Monoclinic Al6NP2As3 from first principles

This crystal was modelled from Ga6NP2As3 (Cm; itself made from GaP by substitution) by replacing Ga by Al.

r2SCAN: meta-GGA DFT (our DFT code), gave the structure
LDA: plane-wave DFT (our DFT code), relaxed for itself
PET-MAD-S 1.6: machine-learned potential, relaxed for itself

Computing times, on virtual CPUs of a shared Intel Xeon (Granite Rapids) server
Method | k-points | One run
r2SCAN (our DFT code) | 7×7×3 | 3.8 min on 1 CPU
r2SCAN (VASP) | 7×7×3 | not given
LDA (our DFT code) | 7×7×3 | 2.3 min on 1 CPU
r2SCAN+D3(BJ) (our DFT code) | 7×7×3 | 1.7 min on 1 CPU
PET-MAD-S 1.6 | n/a | under 1 s on 1 CPU
One run is the wall time to compute the 12-atom cell from scratch, at fixed geometry with those k-points, plus any analysis of its bands, orbitals and charges, which differs between methods.

The formation energy's elemental references include orthorhombic P.

The crystal is monoclinic (Cm). Its primitive cell in POSCAR format:
Al6NP2As3
1.0
0 -3.8145 0
7.0653 1.9073 0.0058
-2.4735 0 8.7064
N P Al As
1 2 6 3
Direct
0.7645 0.5291 0.8962
0.4769 0.9538 0.8439
0.8182 0.6363 0.5251
0.2788 0.5576 0.0087
0.8714 0.7427 0.7963
0.6318 0.2636 0.7565
0.2259 0.4517 0.4397
0.9417 0.8835 0.4003
0.5539 0.1077 0.1041
0.1594 0.3188 0.1609
0.1039 0.2078 0.5856
0.4257 0.8513 0.2307

At 0 K, PET-MAD-S 1.6 finds no imaginary vibration in a supercell of 24 atoms.

Property | Method and value
Band gap (eV) | r2SCAN gives 0.74, LDA gives 0.31
Formation energy (eV/atom) | r2SCAN gives −0.659, LDA gives −0.561, PET-MAD-S 1.6 gives −0.641
Volume per atom (Å³) | r2SCAN gives 19.56, LDA gives 19.02, PET-MAD-S 1.6 gives 19.63
Bulk modulus (GPa) | PET-MAD-S 1.6 gives 82
Harmonic-mean electron mass (m_e) | r2SCAN gives 0.235, LDA gives 0.180
Harmonic-mean hole mass (m_e) | r2SCAN gives 0.40, LDA gives 0.32

In r2SCAN the gap is direct; the valence edge is mainly As p and P p.